Relaxed structures: SrAl2Te4

In SrAl2Te4, one Te atom in 24 (site 2 of 2) was replaced by Se or Sb. All runs used one cell of 42 atoms, in which the atoms and the lattice relaxed.

SrAl2Te4 (Cccm), relaxed in HSE06 (our DFT code):
{"group": "Cccm", "cell": {"a": 6.737, "b": 11.818, "c": 11.853}, "sites": [["Al", "8l", 0.0014, 0.2582, 0.5], ["Sr", "4a", 0, 0, 0.25], ["Te", "8k", 0.25, 0.25, 0.3292], ["Te", "8l", 0.2361, 0.0799, 0]]}

SrAl2Te4 (Cccm), relaxed in SOGGA (VASP):
{"group": "Cccm", "cell": {"a": 6.647, "b": 11.503, "c": 11.545}, "sites": [["Al", "8l", 0.0013, 0.2565, 0], ["Sr", "4a", 0, 0, 0.25], ["Te", "8k", 0.25, 0.25, 0.1779], ["Te", "8l", 0.2401, 0.0727, 0.5]]}

Se substituting for Te (site 2 of 2) in SrAl2Te4 (Cccm), 1 in 24, relaxed in HSE06 (our DFT code):
42
Lattice="10.0632 -5.875 0 -10.0866 -5.9152 0 0 0 -11.8277" pbc="T T T"
Te 1.667 -8.861 -9.807
Te -5.114 -8.797 -9.822
Te -1.666 -2.938 -9.808
Sr -3.358 -5.9 -8.868
Sr 3.352 -5.883 -8.871
Sr 0.051 -0.029 -8.928
Te -1.696 -8.861 -7.944
Te -5.035 -2.953 -7.938
Te 1.678 -2.951 -7.936
Al -3.361 -8.951 -5.914
Al 3.354 -8.938 -5.914
Al -0.028 -8.757 -5.914
Te -4.955 -6.84 -5.914
Te 1.751 -6.835 -5.914
Te -8.487 -4.983 -5.914
Te -1.772 -4.959 -5.914
Te 4.943 -4.951 -5.914
Al 0.001 -3.037 -5.914
Al -3.361 -2.842 -5.914
Al 3.354 -2.841 -5.914
Te -1.578 -0.927 -5.914
Te -1.696 -8.861 -3.884
Te -5.035 -2.953 -3.89
Te 1.678 -2.951 -3.892
Sr -3.358 -5.9 -2.96
Sr 3.352 -5.883 -2.957
Sr 0.051 -0.029 -2.9
Te 1.667 -8.861 -2.02
Te -5.114 -8.797 -2.006
Te -1.666 -2.938 -2.02
Te -1.627 -10.85 0
Al -3.416 -8.922 0
Al 3.343 -8.928 0
Al -0.012 -8.758 0
Te -1.783 -6.837 0
Te 4.934 -6.815 0
Te -4.938 -4.961 0
Te 1.762 -4.952 0
Al 0.015 -3.017 0
Al -3.343 -2.851 0
Al 3.259 -2.769 0
Se 1.504 -1.103 0

Se substituting for Te (site 2 of 2) in SrAl2Te4 (Cccm), 1 in 24, relaxed in PBEsol (our DFT code):
42
Lattice="9.9792 -5.7629 0 -10.0019 -5.8014 0 0 0 -11.6029" pbc="T T T"
Te 1.656 -8.686 -9.562
Te -5.071 -8.626 -9.578
Te -1.657 -2.885 -9.561
Sr -9.945 -5.829 -8.761
Sr -3.328 -5.789 -8.7
Sr 3.326 -5.772 -8.703
Te -1.683 -8.696 -7.853
Te -4.991 -2.897 -7.846
Te 1.664 -2.9 -7.843
Al -3.332 -8.773 -5.801
Al 3.327 -8.76 -5.801
Al -0.03 -8.599 -5.801
Te -4.926 -6.651 -5.801
Te 1.723 -6.648 -5.801
Te 8.406 -6.613 -5.801
Te -8.403 -4.947 -5.801
Te -1.744 -4.924 -5.801
Te 4.917 -4.918 -5.801
Al 0.001 -2.973 -5.801
Al -3.331 -2.795 -5.801
Al 3.327 -2.798 -5.801
Te -4.991 -2.897 -3.757
Te 1.664 -2.9 -3.76
Te -1.683 -8.696 -3.75
Sr -3.328 -5.789 -2.903
Sr 3.326 -5.772 -2.9
Sr -9.945 -5.829 -2.842
Te 1.656 -8.686 -2.041
Te -5.071 -8.626 -2.025
Te -1.657 -2.885 -2.042
Al -3.384 -8.741 0
Al 3.317 -8.744 0
Al -0.008 -8.598 0
Te -1.751 -6.646 0
Te 4.911 -6.622 0
Te -4.916 -4.926 0
Te 1.737 -4.906 0
Te 8.377 -4.898 0
Al 0.006 -2.951 0
Al -3.319 -2.808 0
Al 3.231 -2.709 0
Se 1.488 -1.019 0

Se substituting for Te (site 2 of 2) in SrAl2Te4 (Cccm), 1 in 24, relaxed in r2SCAN (our DFT code):
42
Lattice="10.09 -5.8944 0 -10.1118 -5.932 0 0 0 -11.8682" pbc="T T T"
Te -5.125 -8.822 -9.86
Te 1.674 -8.892 -9.844
Te -1.671 -2.946 -9.846
Sr -10.061 -5.961 -8.959
Sr -3.365 -5.918 -8.898
Sr 3.361 -5.901 -8.902
Te -1.7 -8.888 -7.967
Te -5.047 -2.961 -7.961
Te 1.682 -2.959 -7.96
Al -3.369 -8.972 -5.934
Al 3.363 -8.96 -5.934
Al -0.027 -8.79 -5.934
Te -4.974 -6.862 -5.934
Te 1.749 -6.859 -5.934
Te -8.502 -4.994 -5.934
Te -1.768 -4.971 -5.934
Te 4.963 -4.964 -5.934
Al 0 -3.04 -5.934
Al -3.368 -2.858 -5.934
Al 3.364 -2.855 -5.934
Te -1.59 -0.932 -5.934
Te -1.7 -8.888 -3.901
Te -5.047 -2.961 -3.907
Te 1.682 -2.959 -3.909
Sr -3.365 -5.918 -2.97
Sr 3.361 -5.901 -2.966
Sr -10.061 -5.961 -2.909
Te 1.674 -8.892 -2.024
Te -5.125 -8.822 -2.009
Te -1.671 -2.946 -2.022
Al 3.352 -8.955 0
Al -3.421 -8.945 0
Al -0.01 -8.794 0
Te -1.777 -6.862 0
Te 4.953 -6.841 0
Te -4.96 -4.977 0
Te 1.759 -4.96 0
Te 8.476 -4.952 0
Al 0.018 -3.015 0
Al -3.354 -2.867 0
Al 3.268 -2.777 0
Se 1.516 -1.103 0

Se substituting for Te (site 2 of 2) in SrAl2Te4 (Cccm), 1 in 24, relaxed in SOGGA (VASP):
42
Lattice="9.9326 -5.7241 0 -9.9536 -5.7596 0 0 0 -11.5152" pbc="T T T"
Te -5.046 -8.566 -9.484
Te 1.65 -8.621 -9.467
Te -1.651 -2.866 -9.466
Sr -9.895 -5.786 -8.695
Sr -3.312 -5.748 -8.635
Sr 3.312 -5.734 -8.637
Te -1.674 -8.637 -7.818
Te -4.967 -2.877 -7.809
Te 1.656 -2.883 -7.807
Al -3.315 -8.701 -5.758
Al 3.312 -8.689 -5.758
Al -0.029 -8.55 -5.758
Te -4.914 -6.582 -5.758
Te 1.704 -6.579 -5.758
Te 8.357 -6.544 -5.758
Te -8.351 -4.935 -5.758
Te -1.723 -4.914 -5.758
Te 4.907 -4.909 -5.758
Al 0 -2.943 -5.758
Al -3.313 -2.785 -5.758
Al 3.312 -2.791 -5.758
Te -1.674 -8.637 -3.698
Te -4.967 -2.877 -3.706
Te 1.656 -2.883 -3.709
Sr -3.312 -5.748 -2.88
Sr 3.312 -5.734 -2.878
Sr -9.895 -5.786 -2.821
Te -5.046 -8.566 -2.031
Te 1.65 -8.621 -2.048
Te -1.651 -2.866 -2.049
Al -3.364 -8.667 0
Al 3.304 -8.668 0
Al -0.008 -8.544 0
Te -1.729 -6.573 0
Te 4.905 -6.551 0
Te -4.909 -4.915 0
Te 1.718 -4.894 0
Te 8.326 -4.885 0
Al 0.005 -2.923 0
Al -3.305 -2.801 0
Al 3.216 -2.697 0
Se 1.488 -0.992 0

Sb substituting for Te (site 2 of 2) in SrAl2Te4 (Cccm), 1 in 24, spin-polarized, relaxed in HSE06 (our DFT code):
42
Lattice="10.145 -5.9416 0 -10.1109 -5.8827 0 0 0 -11.8208" pbc="T T T"
Te 1.718 -8.919 -9.797
Te -1.661 -2.962 -9.802
Te 5.105 -3.023 -9.79
Sr -3.354 -5.9 -8.879
Sr 3.387 -5.929 -8.886
Sr 10.028 -5.904 -8.827
Te 5.08 -8.882 -7.934
Te -1.668 -8.832 -7.928
Te 1.695 -2.902 -7.941
Te 1.599 -10.866 -5.91
Al 3.402 -8.964 -5.91
Al -3.354 -8.93 -5.91
Al 0.015 -8.75 -5.91
Te 8.512 -6.861 -5.91
Te -4.937 -6.81 -5.91
Te 1.808 -6.846 -5.91
Te -1.755 -4.932 -5.91
Te 4.954 -4.944 -5.91
Al 0.013 -2.998 -5.91
Al -3.396 -2.859 -5.91
Al 3.371 -2.821 -5.91
Te 5.08 -8.882 -3.887
Te -1.668 -8.832 -3.893
Te 1.695 -2.902 -3.879
Sr 10.028 -5.904 -2.993
Sr -3.354 -5.9 -2.941
Sr 3.387 -5.929 -2.935
Te 1.718 -8.919 -2.024
Te -1.661 -2.962 -2.018
Te 5.105 -3.023 -2.031
Al -3.345 -8.992 0
Al 3.397 -9.026 0
Al 0.044 -8.8 0
Te -1.746 -6.885 0
Te 4.991 -6.913 0
Sb -8.399 -6.802 0
Te -4.939 -4.978 0
Te 1.786 -5.034 0
Te 8.552 -5.025 0
Al 0.061 -3.034 0
Al -3.34 -2.864 0
Al 3.417 -2.93 0

Sb substituting for Te (site 2 of 2) in SrAl2Te4 (Cccm), 1 in 24, spin-polarized, relaxed in PBEsol (our DFT code):
42
Lattice="10.0332 -5.775 0 -10.0354 -5.779 0 0 0 -11.5923" pbc="T T T"
Te 1.671 -8.684 -9.544
Te -1.677 -2.912 -9.55
Te 5.039 -2.917 -9.546
Sr -3.347 -5.784 -8.706
Sr 3.335 -5.773 -8.713
Sr 9.983 -5.786 -8.687
Te -1.674 -8.66 -7.838
Te 5.011 -8.665 -7.84
Te 1.677 -2.86 -7.849
Al 3.347 -8.75 -5.796
Al -3.338 -8.745 -5.796
Al -0.009 -8.578 -5.796
Te -4.932 -6.622 -5.796
Te 1.747 -6.63 -5.796
Te 8.418 -6.629 -5.796
Te -8.446 -4.92 -5.796
Te -1.738 -4.908 -5.796
Te 4.925 -4.9 -5.796
Al 0.011 -2.952 -5.796
Al -3.364 -2.812 -5.796
Al 3.336 -2.776 -5.796
Te -1.674 -8.66 -3.754
Te 5.011 -8.665 -3.752
Te 1.677 -2.86 -3.744
Sr -3.347 -5.784 -2.886
Sr 3.335 -5.773 -2.879
Sr 9.983 -5.786 -2.906
Te 1.671 -8.684 -2.049
Te -1.677 -2.912 -2.043
Te 5.039 -2.917 -2.047
Al -3.349 -8.771 0
Al 3.329 -8.777 0
Al 0.014 -8.61 0
Te -1.743 -6.661 0
Te 4.933 -6.664 0
Sb -8.388 -6.544 0
Te -4.946 -4.944 0
Te 1.741 -4.915 0
Te 8.452 -4.946 0
Al 0.037 -2.879 0
Al -3.332 -2.833 0
Al 3.347 -2.78 0

Sb substituting for Te (site 2 of 2) in SrAl2Te4 (Cccm), 1 in 24, spin-polarized, relaxed in r2SCAN (our DFT code):
42
Lattice="10.1703 -5.9603 0 -10.1406 -5.9088 0 0 0 -11.8571" pbc="T T T"
Te 1.719 -8.949 -9.831
Te -1.668 -2.975 -9.835
Te 5.113 -3.028 -9.825
Sr -3.367 -5.924 -8.907
Sr 3.395 -5.95 -8.914
Sr 10.061 -5.927 -8.861
Te 5.092 -8.912 -7.955
Te 1.699 -2.918 -7.962
Te -1.675 -8.868 -7.949
Te 1.611 -10.904 -5.929
Al -3.365 -8.96 -5.929
Al 3.408 -8.991 -5.929
Al 0.014 -8.79 -5.929
Te 1.802 -6.874 -5.929
Te 8.53 -6.887 -5.929
Te -4.962 -6.842 -5.929
Te 4.978 -4.961 -5.929
Te -1.755 -4.949 -5.929
Al 0.011 -3.007 -5.929
Al -3.403 -2.874 -5.929
Al 3.383 -2.841 -5.929
Te -1.675 -8.868 -3.908
Te 5.092 -8.912 -3.902
Te 1.699 -2.918 -3.895
Sr 10.061 -5.927 -2.996
Sr -3.367 -5.924 -2.95
Sr 3.395 -5.95 -2.944
Te 1.719 -8.949 -2.026
Te -1.668 -2.975 -2.022
Te 5.113 -3.028 -2.032
Al -3.361 -9.017 0
Al 3.405 -9.047 0
Al 0.037 -8.838 0
Te -1.748 -6.912 0
Te 5.012 -6.937 0
Sb -8.429 -6.838 0
Te 1.783 -5.051 0
Te -4.962 -4.993 0
Te 8.562 -5.034 0
Al 0.06 -3.042 0
Al -3.351 -2.883 0
Al 3.416 -2.94 0

Sb substituting for Te (site 2 of 2) in SrAl2Te4 (Cccm), 1 in 24, spin-polarized, relaxed in SOGGA (VASP):
42
Lattice="9.945 -5.7335 0 -9.956 -5.7524 0 0 0 -11.5123" pbc="T T T"
Te -1.658 -2.897 -9.46
Te 4.982 -2.889 -9.457
Te 1.649 -8.625 -9.45
Sr 3.299 -5.736 -8.654
Sr -3.323 -5.753 -8.644
Sr 9.911 -5.748 -8.631
Te -1.67 -8.616 -7.811
Te -4.978 -2.876 -7.812
Te 1.661 -2.847 -7.82
Al -3.321 -8.686 -5.756
Al 3.314 -8.687 -5.756
Al -0.016 -8.544 -5.756
Te -4.915 -6.563 -5.756
Te 1.712 -6.569 -5.756
Te 8.332 -6.559 -5.756
Te -8.362 -4.925 -5.756
Te -1.712 -4.911 -5.756
Te 4.897 -4.899 -5.756
Al 0.008 -2.929 -5.756
Al -3.331 -2.809 -5.756
Al 3.306 -2.775 -5.756
Te -1.67 -8.616 -3.701
Te -4.978 -2.876 -3.7
Te 1.661 -2.847 -3.692
Sr -3.323 -5.753 -2.868
Sr 3.299 -5.736 -2.859
Sr 9.911 -5.748 -2.881
Te 1.649 -8.625 -2.063
Te -1.658 -2.897 -2.053
Te 4.982 -2.889 -2.055
Al -3.333 -8.704 0
Al 3.294 -8.706 0
Al 0.006 -8.576 0
Te -1.722 -6.599 0
Te 4.905 -6.596 0
Sb -8.307 -6.452 0
Te -4.926 -4.947 0
Te 1.702 -4.911 0
Te 8.362 -4.938 0
Al -3.304 -2.836 0
Al 0.051 -2.832 0
Al 3.293 -2.77 0
